Crystal record: Ti5Ru4Cu (P4/m)

The starting structure is that of TiRu (Pm-3m), with 1/5 of the Ru replaced by Cu in one ordered arrangement.

How was it computed?
r2SCAN: meta-GGA DFT (our DFT code), gave the structure
HSE06: hybrid DFT (our DFT code), at the r2SCAN geometry
PBEsol: plane-wave DFT (our DFT code), relaxed for itself
PET-MAD-S 1.6: machine-learned potential, relaxed for itself

Computing times, on virtual CPUs of a shared AMD EPYC server
Method | k-points | One run
r2SCAN (our DFT code) | 5×5×11 | 49 s on 1 CPU
r2SCAN (VASP) | 5×5×11 | not given
PBEsol (our DFT code) | 5×5×11 | 38 s on 1 CPU
r2SCAN+SOC (our DFT code) | 5×5×11 | 65 s on 2 CPUs
HSE06 (our DFT code) | 5×5×10 | 48 s on 8 CPUs
HISS (our DFT code) | 5×5×10 | 46 s on 8 CPUs
PET-MAD-S 1.6 | n/a | under 1 s on 1 CPU
One run is the wall time to compute the 10-atom cell from scratch, at fixed geometry with those k-points, plus any analysis of its bands, orbitals and charges, which differs between methods.

HSE06 tends to make a metal's bands too wide and its moments too large, so a GGA is often nearer to measurement. The density of states is a broadened average over interpolated bands, and can be 20% or more from the value at the Fermi level itself.

Where are the atoms?
Tetragonal, P4/m (No. 83), with a = 6.839 Å, c = 3.075 Å
Ti 4j (0.300, 0.100, 0), 1c (1/2, 1/2, 0)
Cu 1b (0, 0, 1/2)
Ru 4k (0.199, 0.399, 1/2)

What is known of its stability?
At 0 K, PBEsol finds no imaginary vibration at the zone centre.

What does the calculation predict?
Property | r2SCAN | HSE06 | PBEsol | PET-MAD-S 1.6
Formation energy (eV/atom) | −0.668 | n/a | −0.597 | −0.673
Volume per atom (Å³) | 14.39 | n/a | 14.10 | 14.54
Bulk modulus (GPa) | n/a | n/a | 212 | 147
Density of states at E_F (states/eV per atom) | 0.66 | 0.45 | 0.70 | n/a
Shear modulus (GPa) | n/a | n/a | 86 | 78
Debye temperature from elasticity (K) | n/a | n/a | 443 | 422
Highest phonon at Γ (cm⁻¹) | n/a | n/a | 334 | 294

It has no band gap in r2SCAN. It has none in HSE06 or HISS either.